Relaxed structures: AgInO2

In AgInO2, one In atom in 7 was replaced by Al, Zn or Ga. All runs used one cell of 28 atoms, in which the atoms and the lattice relaxed.

AgInO2 (R-3m), relaxed in LDA (VASP):
{"group": "R-3m", "cell": {"a": 3.249, "c": 18.627}, "sites": [["Ag", "3a", 0, 0, 0], ["In", "3b", 0, 0, 0.5], ["O", "6c", 0, 0, 0.1092]]}

AgInO2 (R-3m), relaxed in r2SCAN+D3(BJ)-ATM (our DFT code):
{"group": "R-3m", "cell": {"a": 3.274, "c": 18.93}, "sites": [["Ag", "3a", 0, 0, 0], ["In", "3b", 0, 0, 0.5], ["O", "6c", 0, 0, 0.1098]]}

Al substituting for In in AgInO2 (R-3m), 1 in 7, relaxed in r2SCAN (our DFT code):
{"group": "R-3", "cell": {"a": 8.533, "c": 18.86}, "sites": [["Ag", "3b", 0, 0, 0.5], ["Ag", "18f", 0.0469, 0.2293, 0.1647], ["Al", "3a", 0, 0, 0], ["In", "18f", 0.0533, 0.244, 0.6669], ["O", "6c", 0, 0, 0.3901], ["O", "18f", 0.0419, 0.2126, 0.0541], ["O", "18f", 0.0519, 0.2406, 0.2755]]}

Al substituting for In in AgInO2 (R-3m), 1 in 7, relaxed in PBEsol (our DFT code):
{"group": "R-3", "cell": {"a": 8.53, "c": 18.73}, "sites": [["Ag", "3b", 0, 0, 0.5], ["Ag", "18f", 0.0463, 0.2282, 0.1648], ["Al", "3a", 0, 0, 0], ["In", "18f", 0.0533, 0.2439, 0.6668], ["O", "6c", 0, 0, 0.3906], ["O", "18f", 0.0418, 0.2124, 0.0546], ["O", "18f", 0.0519, 0.2405, 0.2751]]}

Al substituting for In in AgInO2 (R-3m), 1 in 7, relaxed in r2SCAN+D3(BJ)-ATM (our DFT code):
{"group": "R-3", "cell": {"a": 8.505, "c": 18.835}, "sites": [["Ag", "3a", 0, 0, 0], ["Ag", "18f", 0.0471, 0.8174, 0.6647], ["Al", "3b", 0, 0, 0.5], ["In", "18f", 0.0533, 0.8094, 0.167], ["O", "6c", 0, 0, 0.1098], ["O", "18f", 0.0419, 0.8294, 0.5542], ["O", "18f", 0.052, 0.8113, 0.7753]]}

Al substituting for In in AgInO2 (R-3m), 1 in 7, relaxed in HSE06 (our DFT code):
{"group": "R-3", "cell": {"a": 8.561, "c": 18.801}, "sites": [["Ag", "3b", 0, 0, 0.5], ["Ag", "18f", 0.0469, 0.2298, 0.1648], ["Al", "3a", 0, 0, 0], ["In", "18f", 0.0531, 0.2439, 0.6669], ["O", "6c", 0, 0, 0.3899], ["O", "18f", 0.0421, 0.2134, 0.054], ["O", "18f", 0.0514, 0.2403, 0.2759]]}

Zn substituting for In in AgInO2 (R-3m), 1 in 7, spin-polarized, relaxed in r2SCAN (our DFT code):
{"group": "R-3", "cell": {"a": 8.606, "c": 18.837}, "sites": [["Ag", "3a", 0, 0, 0], ["Ag", "18f", 0.0484, 0.8115, 0.6658], ["In", "18f", 0.0515, 0.8088, 0.1667], ["O", "6c", 0, 0, 0.1098], ["O", "18f", 0.0463, 0.8136, 0.557], ["O", "18f", 0.0502, 0.8116, 0.7754], ["Zn", "3b", 0, 0, 0.5]]}

Zn substituting for In in AgInO2 (R-3m), 1 in 7, spin-polarized, relaxed in PBEsol (our DFT code):
{"group": "R-3", "cell": {"a": 8.598, "c": 18.716}, "sites": [["Ag", "3b", 0, 0, 0.5], ["Ag", "18f", 0.0486, 0.237, 0.1657], ["In", "18f", 0.0516, 0.2427, 0.6667], ["O", "6c", 0, 0, 0.3906], ["O", "18f", 0.0461, 0.2317, 0.0573], ["O", "18f", 0.0504, 0.2387, 0.275], ["Zn", "3a", 0, 0, 0]]}

Zn substituting for In in AgInO2 (R-3m), 1 in 7, spin-polarized, relaxed in r2SCAN+D3(BJ)-ATM (our DFT code):
{"group": "R-3", "cell": {"a": 8.577, "c": 18.818}, "sites": [["Ag", "3b", 0, 0, 0.5], ["Ag", "18f", 0.0484, 0.237, 0.1658], ["In", "18f", 0.0515, 0.2427, 0.6667], ["O", "6c", 0, 0, 0.3904], ["O", "18f", 0.0462, 0.2324, 0.0571], ["O", "18f", 0.0503, 0.2387, 0.2753], ["Zn", "3a", 0, 0, 0]]}

Ga substituting for In in AgInO2 (R-3m), 1 in 7, relaxed in r2SCAN (our DFT code):
{"group": "R-3", "cell": {"a": 8.572, "c": 18.904}, "sites": [["Ag", "3a", 0, 0, 0], ["Ag", "18f", 0.0467, 0.8162, 0.6655], ["Ga", "3b", 0, 0, 0.5], ["In", "18f", 0.0518, 0.8093, 0.1667], ["O", "6c", 0, 0, 0.1098], ["O", "18f", 0.0434, 0.8234, 0.5551], ["O", "18f", 0.0507, 0.811, 0.7759]]}

Ga substituting for In in AgInO2 (R-3m), 1 in 7, relaxed in PBEsol (our DFT code):
{"group": "R-3", "cell": {"a": 8.57, "c": 18.773}, "sites": [["Ag", "3b", 0, 0, 0.5], ["Ag", "18f", 0.0462, 0.2296, 0.1655], ["Ga", "3a", 0, 0, 0], ["In", "18f", 0.0518, 0.2425, 0.6666], ["O", "6c", 0, 0, 0.3907], ["O", "18f", 0.0433, 0.22, 0.0556], ["O", "18f", 0.0507, 0.2395, 0.2756]]}

Ga substituting for In in AgInO2 (R-3m), 1 in 7, relaxed in LDA (VASP):
{"group": "R-3", "cell": {"a": 8.481, "c": 18.582}, "sites": [["Ag", "3b", 0, 0, 0.5], ["Ag", "18f", 0.0461, 0.2289, 0.1655], ["Ga", "3a", 0, 0, 0], ["In", "18f", 0.0519, 0.2425, 0.6666], ["O", "6c", 0, 0, 0.391], ["O", "18f", 0.0432, 0.2196, 0.0559], ["O", "18f", 0.0509, 0.2395, 0.2751]]}

Ga substituting for In in AgInO2 (R-3m), 1 in 7, relaxed in r2SCAN+D3(BJ)-ATM (our DFT code):
{"group": "R-3", "cell": {"a": 8.545, "c": 18.88}, "sites": [["Ag", "3b", 0, 0, 0.5], ["Ag", "18f", 0.0469, 0.2309, 0.1654], ["Ga", "3a", 0, 0, 0], ["In", "18f", 0.0519, 0.2425, 0.6667], ["O", "6c", 0, 0, 0.3903], ["O", "18f", 0.0434, 0.22, 0.0552], ["O", "18f", 0.0508, 0.2397, 0.2758]]}

Ga substituting for In in AgInO2 (R-3m), 1 in 7, relaxed in HSE06 (our DFT code):
{"group": "R-3", "cell": {"a": 8.603, "c": 18.841}, "sites": [["Ag", "3a", 0, 0, 0], ["Ag", "18f", 0.0469, 0.8156, 0.6655], ["Ga", "3b", 0, 0, 0.5], ["In", "18f", 0.0517, 0.8092, 0.1667], ["O", "6c", 0, 0, 0.11], ["O", "18f", 0.0437, 0.8228, 0.5549], ["O", "18f", 0.0503, 0.8108, 0.7763]]}
